Relaxed structures: Hf2TiVO8

A uniaxial stress strained Hf2TiVO8 along [010]. Positive strain is tensile. Indices refer to the conventional cell of the ordered crystal (P2). The atoms and the rest of the lattice relaxed, so that the only stress is the imposed one.

Hf2TiVO8 (P2), spin-polarized, unstable to distortion according to a learned potential, relaxed in PBEsol (VASP):
{"group": "P2", "cell": {"a": 5.445, "b": 5.463, "c": 5.675, "beta": 118.38}, "sites": [["Hf", "1a", 0, 0.9934, 0], ["Hf", "1b", 0, 0.254, 0.5], ["O", "2e", 0.2148, 0.2561, 0.9149], ["O", "2e", 0.2187, 0.9931, 0.4188], ["O", "2e", 0.3007, 0.5146, 0.5894], ["O", "2e", 0.3057, 0.7385, 0.1007], ["Ti", "1c", 0.5, 0.5043, 0], ["V", "1d", 0.5, 0.7438, 0.5]]}

Hf2TiVO8 (P2), -2.4% uniaxial strain along [010], spin-polarized, relaxed in PBEsol (VASP):
{"group": "P2", "cell": {"a": 5.513, "b": 5.332, "c": 5.724, "beta": 118.39}, "sites": [["Hf", "1a", 0, 0.9929, 0], ["Hf", "1b", 0, 0.2546, 0.5], ["O", "2e", 0.2146, 0.2547, 0.912], ["O", "2e", 0.2181, 0.9942, 0.416], ["O", "2e", 0.3013, 0.5157, 0.591], ["O", "2e", 0.3064, 0.7375, 0.1026], ["Ti", "1c", 0.5, 0.5038, 0], ["V", "1d", 0.5, 0.7446, 0.5]]}

Hf2TiVO8 (P2), -1.2% uniaxial strain along [010], spin-polarized, relaxed in PBEsol (VASP):
{"group": "P2", "cell": {"a": 5.479, "b": 5.397, "c": 5.699, "beta": 118.39}, "sites": [["Hf", "1a", 0, 0.9932, 0], ["Hf", "1b", 0, 0.2543, 0.5], ["O", "2e", 0.2147, 0.2554, 0.9135], ["O", "2e", 0.2185, 0.9936, 0.4174], ["O", "2e", 0.301, 0.5151, 0.5901], ["O", "2e", 0.306, 0.738, 0.1016], ["Ti", "1c", 0.5, 0.5041, 0], ["V", "1d", 0.5, 0.7442, 0.5]]}

Hf2TiVO8 (P2), +1.2% uniaxial strain along [010], spin-polarized, relaxed in PBEsol (VASP):
{"group": "P2", "cell": {"a": 5.411, "b": 5.528, "c": 5.649, "beta": 118.33}, "sites": [["Hf", "1a", 0, 0.9934, 0], ["Hf", "1b", 0, 0.254, 0.5], ["O", "2e", 0.2151, 0.2563, 0.9163], ["O", "2e", 0.2191, 0.993, 0.4201], ["O", "2e", 0.3002, 0.5145, 0.5887], ["O", "2e", 0.3051, 0.7385, 0.0999], ["Ti", "1c", 0.5, 0.5043, 0], ["V", "1d", 0.5, 0.7437, 0.5]]}

Hf2TiVO8 (P2), +2.4% uniaxial strain along [010], spin-polarized, relaxed in PBEsol (VASP):
{"group": "P2", "cell": {"a": 5.378, "b": 5.594, "c": 5.625, "beta": 118.29}, "sites": [["Hf", "1a", 0, 0.9935, 0], ["Hf", "1b", 0, 0.254, 0.5], ["O", "2e", 0.2153, 0.2567, 0.9175], ["O", "2e", 0.2193, 0.9926, 0.4213], ["O", "2e", 0.2999, 0.5142, 0.5882], ["O", "2e", 0.3047, 0.7388, 0.0991], ["Ti", "1c", 0.5, 0.5044, 0], ["V", "1d", 0.5, 0.7436, 0.5]]}

Hf2TiVO8 (P2), +2.4% uniaxial strain along [010], other dimensions held, spin-polarized, relaxed in PBEsol (VASP):
{"group": "P2", "cell": {"a": 5.445, "b": 5.594, "c": 5.675, "beta": 118.38}, "sites": [["Hf", "1a", 0, 0.9937, 0], ["Hf", "1b", 0, 0.2537, 0.5], ["O", "2e", 0.2144, 0.2566, 0.9156], ["O", "2e", 0.218, 0.9929, 0.4191], ["O", "2e", 0.3008, 0.514, 0.5895], ["O", "2e", 0.3055, 0.739, 0.1004], ["Ti", "1c", 0.5, 0.5046, 0], ["V", "1d", 0.5, 0.7432, 0.5]]}
